TlGaCl6 (R-3)

TlGaCl6 was derived from TlGaF6 (R-3) by replacing F by Cl.

Method
Structure relaxed by r2SCAN in our DFT code. Also run on that structure: the hybrid HSE06 (our DFT code). Relaxed separately: PBEsol (our DFT code) and the machine-learned potential PET-MAD-S 1.6.

Computing times, on virtual CPUs of a shared AMD EPYC server
Method | k-points | One run
r2SCAN (our DFT code) | 6×6×6 | 44 s on 1 CPU
PBEsol (our DFT code) | 6×6×6 | 24 s on 1 CPU
r2SCAN+D3(BJ)-ATM (our DFT code) | 6×6×6 | 26 s on 1 CPU
TM (VASP) | 6×6×6 | not given
HSE06 (our DFT code) | 4×4×4 | 37 s on 2 CPUs
DD-RSH-CAM (our DFT code) | 4×4×4 | 55 s on 2 CPUs
PET-MAD-S 1.6 | n/a | under 1 s on 1 CPU
One run is the wall time to compute the 8-atom cell from scratch, at fixed geometry with those k-points, plus any analysis of its bands, orbitals and charges, which differs between methods. One run of DD-RSH-CAM (our DFT code) leaves out the run for its permittivity.

Spin-orbit coupling is left out of the properties listed below, though the crystal holds Tl.

Structure
The crystal is trigonal, R-3 (No. 148, hexagonal axes), with a = 6.228 Å, c = 17.012 Å. Its sites are Cl 18f (0.0225, 0.3474, 0.2457); Ga 3b (0, 0, 1/2); Tl 3a (0, 0, 0). Tl has 6 Cl at 2.64 Å; Ga has 6 Cl at 2.38 Å.

Stability
At 0 K, r2SCAN finds no imaginary vibration at the zone centre.

Properties
Property | r2SCAN | HSE06 | PBEsol | PET-MAD-S 1.6
Band gap (eV) | 1.55 | 2.24 | 1.21 | n/a
Formation energy (eV/atom) | −1.000 | n/a | −0.865 | −1.008
Volume per atom (Å³) | 23.81 | n/a | 23.36 | 23.46
Mean static permittivity | 20.5 | n/a | n/a | n/a
Bulk modulus (GPa) | n/a | n/a | 28 | 34
Harmonic-mean electron mass (m_e) | 0.474 | n/a | 0.403 | n/a

In r2SCAN the gap is nearly direct; the valence edge is mainly Cl p; the conduction edge is mainly Cl p and Tl s. Local-orbital BLYP in the program SIESTA disagrees on the volume per atom, giving 27.23 Å³. The hybrid DD-RSH-CAM in our DFT code disagrees on the band gap, giving 3.04 eV.